Tetragonal HfCo4Al8 from first principles

The starting structure is that of ScFe4Al8 (I4/mmm), with Sc replaced by Hf and Fe replaced by Co.

How was it computed?
PBEsol: plane-wave DFT (VASP), gave the structure
MACE-MPA-0: machine-learned potential, relaxed for itself

Computing times, on virtual CPUs of a shared server
Method | k-points | One run
PBEsol (VASP) | 7×7×7 | 81 s on 4 CPUs
MACE-MPA-0 | n/a | under 1 s on 1 CPU
One run is the wall time to compute the 13-atom cell from scratch, at fixed geometry with those k-points, plus any analysis of its bands, orbitals and charges, which differs between methods.

The density of states is a broadened average over interpolated bands, and can be 20% or more from the value at the Fermi level itself. The properties listed below are for a state with no moment on Co.

Where are the atoms?
The crystal is tetragonal (I4/mmm). Its primitive cell in extended XYZ format, in Å:
13
Lattice="2.5042 -5.8999 0 2.5042 5.8999 0 -2.5042 0 5.8999" pbc="T T T"
Al 0 3.919 3.919
Al 2.504 1.981 3.919
Al 0 -1.981 1.981
Al 0 1.981 1.981
Al 2.504 1.296 1.296
Al 0 -1.296 4.604
Al 0 1.296 4.604
Al 2.504 -1.296 1.296
Co 1.252 2.95 0
Co 1.252 -2.95 0
Co 1.252 0 2.95
Co -1.252 0 2.95
Hf 0 0 0

What does the calculation predict?
Formation energy (eV/atom): PBEsol gives −0.509, MACE-MPA-0 gives −0.489
Volume per atom (Å³): PBEsol gives 13.41, MACE-MPA-0 gives 13.75
Bulk modulus (GPa): MACE-MPA-0 gives 140
Density of states within 0.4 eV of E_F (states/eV per atom): PBEsol gives 0.62

It has no band gap in PBEsol, and the states at the Fermi level are mainly Co d.

What is known of its stability?
At 0 K, MACE-MPA-0 finds no imaginary vibration at the zone centre.